Cubic Ta3NbB4 from first principles

This crystal was built from TaC (Fm-3m) by replacing C by B, then replacing 25% of the Ta by Nb in an ordered pattern.

The geometry is from r2SCAN (our DFT code, 500 eV cutoff) under symmetry constraints. Single-point runs followed with RPA@r2SCAN (VASP). Values from the hybrid HSE06 (our DFT code) and PBEsol (VASP) follow a separate relaxation.

Computing times, on virtual CPUs of a shared Intel Xeon server
Method | k-points | One run
r2SCAN (our DFT code) | 9×9×9 | 39 s on 1 CPU
r2SCAN (GPAW) | 9×9×9 | not given
PBEsol (VASP) | 9×9×9 | not given
LAK (VASP) | 9×9×9 | not given
MS-PBEl (VASP) | 9×9×9 | not given
HSE06 (our DFT code) | 7×7×7 | 72 s on 4 CPUs
RPA@r2SCAN (VASP) | n/a | not given
PBEsol+DMFT (w2dynamics) | 14×14×14 | not given
One run is the wall time to compute the 8-atom cell from scratch, at fixed geometry with those k-points, plus any analysis of its bands, orbitals and charges, which differs between methods. The RPA's time for a cell covers about twenty starts of its program, on the primitive cell and several k-meshes, which count as one run. DMFT's k-points and times are for primitive cells, which can have fewer atoms, and one run covers its bands and all the iterations of its loop.

The RPA's numerical error is about 5 meV per atom in a crystal with a clear gap and 15 in one without, or at times three times that, so it doesn't resolve smaller differences. HSE06 tends to make a metal's bands too wide and its moments too large, so a GGA is often nearer to measurement. The density of states is a broadened average over interpolated bands, and can be 20% or more from the value at the Fermi level itself.

Formation energy (eV/atom): r2SCAN gives −0.711, HSE06 gives −0.767, PBEsol gives −0.664, RPA@r2SCAN gives −0.671
Volume per atom (Å³): r2SCAN gives 12.08, HSE06 gives 12.01, PBEsol gives 11.90
Bulk modulus (GPa): HSE06 gives 265, PBEsol gives 264
Density of states within 0.4 eV of E_F (states/eV per atom): r2SCAN gives 0.19, HSE06 gives 0.15, PBEsol gives 0.21
Shear modulus (GPa): HSE06 gives 165, PBEsol gives 172
Debye temperature from elasticity (K): HSE06 gives 541, PBEsol gives 551

It has no band gap in r2SCAN. It has none in HSE06 either. Dynamical mean-field theory (PBEsol+DMFT in w2dynamics; U = 3 eV and J = 0.48 eV on Nb d) describes the paramagnet at 600 K. Such results depend on U and J. The paramagnet is a Fermi liquid. It has a mass enhancement of 1.0 and no large unscreened d moment.

At 0 K, HSE06 finds no imaginary vibration at the zone centre. In RPA@r2SCAN (VASP), at the r2SCAN geometry, this crystal's energy of mixing from TaB and NbB in the Fm-3m structure is −6.4 meV/atom. Between two structures, the frozen 4f shell of Ta can add up to 5 meV per atom for each 1% by which their volumes differ.

The crystal is cubic (Pm-3m). Its primitive cell in POSCAR format:
Ta3NbB4
1.0
0 4.5894 0
0 0 4.5894
4.5894 0 0
B Nb Ta
4 1 3
Direct
0.5 0.5 0.5
0.5 0 0
0 0.5 0
0 0 0.5
0 0 0
0 0.5 0.5
0.5 0 0.5
0.5 0.5 0